Relaxed structures: SiC

The crystal structure of SiC was changed from R3m to P63mc or rocksalt. The composition was held, and the atoms and the lattice relaxed within each structure's symmetry.

SiC (R3m), relaxed in LDA (Quantum ESPRESSO):
{"group": "R3m", "cell": {"a": 3.059, "c": 60.013}, "sites": [["C", "3a", 0, 0, 0.0938], ["C", "3a", 0, 0, 0.2605], ["C", "3a", 0, 0, 0.3439], ["C", "3a", 0, 0, 0.4688], ["C", "3a", 0, 0, 0.5522], ["C", "3a", 0, 0, 0.7188], ["C", "3a", 0, 0, 0.8437], ["C", "3a", 0, 0, 0.9687], ["Si", "3a", 0, 0, 0.0001], ["Si", "3a", 0, 0, 0.1251], ["Si", "3a", 0, 0, 0.2917], ["Si", "3a", 0, 0, 0.3751], ["Si", "3a", 0, 0, 0.5], ["Si", "3a", 0, 0, 0.5834], ["Si", "3a", 0, 0, 0.7501], ["Si", "3a", 0, 0, 0.8751]]}

SiC (P63mc), relaxed in LDA (Quantum ESPRESSO):
{"group": "P6_3mc", "cell": {"a": 3.058, "c": 10.01}, "sites": [["C", "2a", 0, 0, 0.0004], ["C", "2b", "1/3", "2/3", 0.2498], ["Si", "2a", 0, 0, 0.1879], ["Si", "2b", "1/3", "2/3", 0.4378]]}

SiC (Fm-3m), relaxed in LDA (Quantum ESPRESSO):
{"group": "Fm-3m", "cell": {"a": 4.005}, "sites": [["C", "4b", 0, 0, 0.5], ["Si", "4a", 0, 0, 0]]}
